Relaxed structures: Mg4PdAl

In Mg4PdAl, every Pd atom was replaced by Zn, Ag or Au. Each began in the structure of Mg4PdAl, and the atoms and the lattice relaxed within its symmetry.

Mg4PdAl (I422), relaxed in BLYP+SOC (VASP):
{"group": "I422", "cell": {"a": 6.828, "c": 5.263}, "sites": [["Al", "2b", 0, 0, 0.5], ["Mg", "8j", 0.1614, 0.3386, 0.25], ["Pd", "2a", 0, 0, 0]]}

Mg4PdAl (I422), relaxed in BEEF-vdW (VASP):
{"group": "I422", "cell": {"a": 6.781, "c": 5.231}, "sites": [["Al", "2b", 0, 0, 0.5], ["Mg", "8j", 0.1599, 0.3401, 0.25], ["Pd", "2a", 0, 0, 0]]}

Mg4PdAl (I422), relaxed in SCAN (VASP):
{"group": "I422", "cell": {"a": 6.69, "c": 5.166}, "sites": [["Al", "2b", 0, 0, 0.5], ["Mg", "8j", 0.164, 0.336, 0.25], ["Pd", "2a", 0, 0, 0]]}

Mg4PdAl (I422), relaxed in HSE06 (our DFT code):
{"group": "I422", "cell": {"a": 6.741, "c": 5.209}, "sites": [["Al", "2b", 0, 0, 0.5], ["Mg", "8j", 0.1622, 0.3378, 0.25], ["Pd", "2a", 0, 0, 0]]}

Mg4PdAl (I422), relaxed in LDA (SIESTA):
{"group": "I422", "cell": {"a": 6.642, "c": 5.116}, "sites": [["Al", "2b", 0, 0, 0.5], ["Mg", "8j", 0.1608, 0.3392, 0.25], ["Pd", "2a", 0, 0, 0]]}

Mg4ZnAl (I422), relaxed in PBEsol (our DFT code) (doubtful: the k-mesh, or the interpolation on it, may be too coarse):
{"group": "I422", "cell": {"a": 6.869, "c": 5.137}, "sites": [["Al", "2b", 0, 0, 0.5], ["Mg", "8j", 0.1555, 0.3445, 0.25], ["Zn", "2a", 0, 0, 0]]}

Mg4ZnAl (I422), relaxed in BLYP+SOC (VASP) (doubtful: the k-mesh, or the interpolation on it, may be too coarse):
{"group": "I422", "cell": {"a": 7.01, "c": 5.22}, "sites": [["Al", "2b", 0, 0, 0.5], ["Mg", "8j", 0.1533, 0.3467, 0.25], ["Zn", "2a", 0, 0, 0]]}

Mg4ZnAl (I422), relaxed in BEEF-vdW (VASP) (doubtful: the k-mesh, or the interpolation on it, may be too coarse):
{"group": "I422", "cell": {"a": 6.929, "c": 5.196}, "sites": [["Al", "2b", 0, 0, 0.5], ["Mg", "8j", 0.1547, 0.3453, 0.25], ["Zn", "2a", 0, 0, 0]]}

Mg4ZnAl (I422), relaxed in SCAN (VASP) (doubtful: the k-mesh, or the interpolation on it, may be too coarse):
{"group": "I422", "cell": {"a": 6.827, "c": 5.151}, "sites": [["Al", "2b", 0, 0, 0.5], ["Mg", "8j", 0.1566, 0.3434, 0.25], ["Zn", "2a", 0, 0, 0]]}

Mg4ZnAl (I422), relaxed in HSE06 (our DFT code) (doubtful: the k-mesh, or the interpolation on it, may be too coarse):
{"group": "I422", "cell": {"a": 6.866, "c": 5.268}, "sites": [["Al", "2b", 0, 0, 0.5], ["Mg", "8j", 0.1566, 0.3434, 0.25], ["Zn", "2a", 0, 0, 0]]}

Mg4ZnAl (I422), relaxed in LDA (SIESTA):
{"group": "I422", "cell": {"a": 6.752, "c": 5.084}, "sites": [["Al", "2b", 0, 0, 0.5], ["Mg", "8j", 0.1557, 0.3443, 0.25], ["Zn", "2a", 0, 0, 0]]}

Mg4AgAl (I422), relaxed in PBEsol (our DFT code) (doubtful: the k-mesh, or the interpolation on it, may be too coarse):
{"group": "I422", "cell": {"a": 6.854, "c": 5.228}, "sites": [["Ag", "2a", 0, 0, 0], ["Al", "2b", 0, 0, 0.5], ["Mg", "8j", 0.1568, 0.3432, 0.25]]}

Mg4AgAl (I422), relaxed in BLYP+SOC (VASP) (doubtful: the k-mesh, or the interpolation on it, may be too coarse):
{"group": "I422", "cell": {"a": 6.909, "c": 5.459}, "sites": [["Ag", "2a", 0, 0, 0], ["Al", "2b", 0, 0, 0.5], ["Mg", "8j", 0.1596, 0.3404, 0.25]]}

Mg4AgAl (I422), relaxed in BEEF-vdW (VASP) (doubtful: the k-mesh, or the interpolation on it, may be too coarse):
{"group": "I422", "cell": {"a": 6.901, "c": 5.343}, "sites": [["Ag", "2a", 0, 0, 0], ["Al", "2b", 0, 0, 0.5], ["Mg", "8j", 0.1566, 0.3434, 0.25]]}

Mg4AgAl (I422), relaxed in SCAN (VASP) (doubtful: the k-mesh, or the interpolation on it, may be too coarse):
{"group": "I422", "cell": {"a": 6.718, "c": 5.403}, "sites": [["Ag", "2a", 0, 0, 0], ["Al", "2b", 0, 0, 0.5], ["Mg", "8j", 0.1648, 0.3352, 0.25]]}

Mg4AgAl (I422), relaxed in HSE06 (our DFT code) (doubtful: the k-mesh, or the interpolation on it, may be too coarse):
{"group": "I422", "cell": {"a": 6.912, "c": 5.261}, "sites": [["Ag", "2a", 0, 0, 0], ["Al", "2b", 0, 0, 0.5], ["Mg", "8j", 0.157, 0.343, 0.25]]}

Mg4AgAl (I422), relaxed in LDA (SIESTA):
{"group": "I422", "cell": {"a": 6.752, "c": 5.213}, "sites": [["Ag", "2a", 0, 0, 0], ["Al", "2b", 0, 0, 0.5], ["Mg", "8j", 0.1572, 0.3428, 0.25]]}

Mg4AuAl (I422), relaxed in PBEsol (our DFT code) (doubtful: the k-mesh, or the interpolation on it, may be too coarse):
{"group": "I422", "cell": {"a": 6.763, "c": 5.279}, "sites": [["Al", "2b", 0, 0, 0.5], ["Au", "2a", 0, 0, 0], ["Mg", "8j", 0.1602, 0.3398, 0.25]]}

Mg4AuAl (I422), relaxed in BLYP+SOC (VASP) (doubtful: the k-mesh, or the interpolation on it, may be too coarse):
{"group": "I422", "cell": {"a": 6.876, "c": 5.387}, "sites": [["Al", "2b", 0, 0, 0.5], ["Au", "2a", 0, 0, 0], ["Mg", "8j", 0.1595, 0.3405, 0.25]]}

Mg4AuAl (I422), relaxed in BEEF-vdW (VASP) (doubtful: the k-mesh, or the interpolation on it, may be too coarse):
{"group": "I422", "cell": {"a": 6.836, "c": 5.347}, "sites": [["Al", "2b", 0, 0, 0.5], ["Au", "2a", 0, 0, 0], ["Mg", "8j", 0.1584, 0.3416, 0.25]]}

Mg4AuAl (I422), relaxed in SCAN (VASP) (doubtful: the k-mesh, or the interpolation on it, may be too coarse):
{"group": "I422", "cell": {"a": 6.686, "c": 5.315}, "sites": [["Al", "2b", 0, 0, 0.5], ["Au", "2a", 0, 0, 0], ["Mg", "8j", 0.1651, 0.3349, 0.25]]}

Mg4AuAl (I422), relaxed in HSE06 (our DFT code) (doubtful: the k-mesh, or the interpolation on it, may be too coarse):
{"group": "I422", "cell": {"a": 6.877, "c": 5.194}, "sites": [["Al", "2b", 0, 0, 0.5], ["Au", "2a", 0, 0, 0], ["Mg", "8j", 0.1573, 0.3427, 0.25]]}

Mg4AuAl (I422), relaxed in LDA (SIESTA):
{"group": "I422", "cell": {"a": 6.694, "c": 5.22}, "sites": [["Al", "2b", 0, 0, 0.5], ["Au", "2a", 0, 0, 0], ["Mg", "8j", 0.159, 0.341, 0.25]]}
